Relaxed structures: Cu2HgSiTe4

In Cu2HgSiTe4, one Hg atom in 4 was replaced by Pt or Pb. All runs used one cell of 32 atoms, in which the atoms and the lattice relaxed.

Cu2HgSiTe4 (I-42m), relaxed in HISS:
{"group": "I-42m", "cell": {"a": 6.122, "c": 11.891}, "sites": [["Cu", "4d", 0, 0.5, 0.25], ["Hg", "2a", 0, 0, 0], ["Si", "2b", 0, 0, 0.5], ["Te", "8i", 0.2283, 0.2283, 0.6319]]}

Pt substituting for Hg in Cu2HgSiTe4 (I-42m), 1 in 4, relaxed in r2SCAN:
{"group": "I-4m2", "cell": {"a": 8.661, "c": 23.456}, "sites": [["Cu", "16j", 0.2425, 0.2482, 0.1226], ["Hg", "2b", 0, 0, 0.5], ["Hg", "2c", 0, 0.5, 0.25], ["Hg", "2d", 0, 0.5, 0.75], ["Pt", "2a", 0, 0, 0], ["Si", "4e", 0, 0, 0.2523], ["Si", "4f", 0, 0.5, 0.5006], ["Te", "8i", 0, 0.2273, 0.8172], ["Te", "8i", 0, 0.2336, 0.3202], ["Te", "8i", 0, 0.2559, 0.0605], ["Te", "8i", 0, 0.2707, 0.5684]]}

Pt substituting for Hg in Cu2HgSiTe4 (I-42m), 1 in 4, relaxed in PBEsol:
{"group": "I-4m2", "cell": {"a": 8.539, "c": 23.543}, "sites": [["Cu", "16j", 0.2444, 0.2481, 0.1232], ["Hg", "2b", 0, 0, 0.5], ["Hg", "2c", 0, 0.5, 0.25], ["Hg", "2d", 0, 0.5, 0.75], ["Pt", "2a", 0, 0, 0], ["Si", "4e", 0, 0, 0.252], ["Si", "4f", 0, 0.5, 0.0006], ["Te", "8i", 0, 0.2297, 0.8177], ["Te", "8i", 0, 0.2348, 0.3203], ["Te", "8i", 0, 0.2515, 0.0627], ["Te", "8i", 0, 0.2696, 0.5682]]}

Pt substituting for Hg in Cu2HgSiTe4 (I-42m), 1 in 4, relaxed in r2SCAN+rVV10:
{"group": "I-4m2", "cell": {"a": 8.609, "c": 23.352}, "sites": [["Cu", "16j", 0.2429, 0.2482, 0.1227], ["Hg", "2b", 0, 0, 0.5], ["Hg", "2c", 0, 0.5, 0.25], ["Hg", "2d", 0, 0.5, 0.75], ["Pt", "2a", 0, 0, 0], ["Si", "4e", 0, 0, 0.2523], ["Si", "4f", 0, 0.5, 0.5002], ["Te", "8i", 0, 0.2279, 0.8173], ["Te", "8i", 0, 0.234, 0.3203], ["Te", "8i", 0, 0.2551, 0.061], ["Te", "8i", 0, 0.2704, 0.5684]]}

Pb substituting for Hg in Cu2HgSiTe4 (I-42m), 1 in 4, spin-polarized, relaxed in r2SCAN:
{"group": "I-4m2", "cell": {"a": 8.817, "c": 23.523}, "sites": [["Cu", "16j", 0.244, 0.2492, 0.6264], ["Hg", "2b", 0, 0, 0.5], ["Hg", "2c", 0, 0.5, 0.25], ["Hg", "2d", 0, 0.5, 0.75], ["Pb", "2a", 0, 0, 0], ["Si", "4e", 0, 0, 0.2483], ["Si", "4f", 0, 0.5, 0.0024], ["Te", "8i", 0, 0.2258, 0.3161], ["Te", "8i", 0, 0.2301, 0.8182], ["Te", "8i", 0, 0.2724, 0.5664], ["Te", "8i", 0, 0.2858, 0.0742]]}

Pb substituting for Hg in Cu2HgSiTe4 (I-42m), 1 in 4, spin-polarized, relaxed in PBEsol:
{"group": "I-4m2", "cell": {"a": 8.734, "c": 23.35}, "sites": [["Cu", "16j", 0.2447, 0.2493, 0.6264], ["Hg", "2b", 0, 0, 0.5], ["Hg", "2c", 0, 0.5, 0.25], ["Hg", "2d", 0, 0.5, 0.75], ["Pb", "2a", 0, 0, 0], ["Si", "4e", 0, 0, 0.2485], ["Si", "4f", 0, 0.5, 0.0013], ["Te", "8i", 0, 0.2277, 0.3169], ["Te", "8i", 0, 0.2314, 0.8187], ["Te", "8i", 0, 0.2697, 0.5675], ["Te", "8i", 0, 0.2848, 0.0746]]}

Pb substituting for Hg in Cu2HgSiTe4 (I-42m), 1 in 4, spin-polarized, relaxed in r2SCAN+rVV10:
{"group": "I-4m2", "cell": {"a": 8.774, "c": 23.357}, "sites": [["Cu", "16j", 0.2439, 0.2491, 0.6264], ["Hg", "2b", 0, 0, 0.5], ["Hg", "2c", 0, 0.5, 0.25], ["Hg", "2d", 0, 0.5, 0.75], ["Pb", "2a", 0, 0, 0], ["Si", "4e", 0, 0, 0.2482], ["Si", "4f", 0, 0.5, 0.0024], ["Te", "8i", 0, 0.2261, 0.3162], ["Te", "8i", 0, 0.2307, 0.8184], ["Te", "8i", 0, 0.2718, 0.5666], ["Te", "8i", 0, 0.2855, 0.0745]]}

Pb substituting for Hg in Cu2HgSiTe4 (I-42m), 1 in 4, spin-polarized, relaxed in HSE06:
{"group": "I-4m2", "cell": {"a": 8.826, "c": 23.646}, "sites": [["Cu", "16j", 0.2434, 0.2493, 0.6263], ["Hg", "2b", 0, 0, 0.5], ["Hg", "2c", 0, 0.5, 0.25], ["Hg", "2d", 0, 0.5, 0.75], ["Pb", "2a", 0, 0, 0], ["Si", "4e", 0, 0, 0.2484], ["Si", "4f", 0, 0.5, 0.0032], ["Te", "8i", 0, 0.225, 0.315], ["Te", "8i", 0, 0.2291, 0.8172], ["Te", "8i", 0, 0.2739, 0.5649], ["Te", "8i", 0, 0.2863, 0.0734]]}
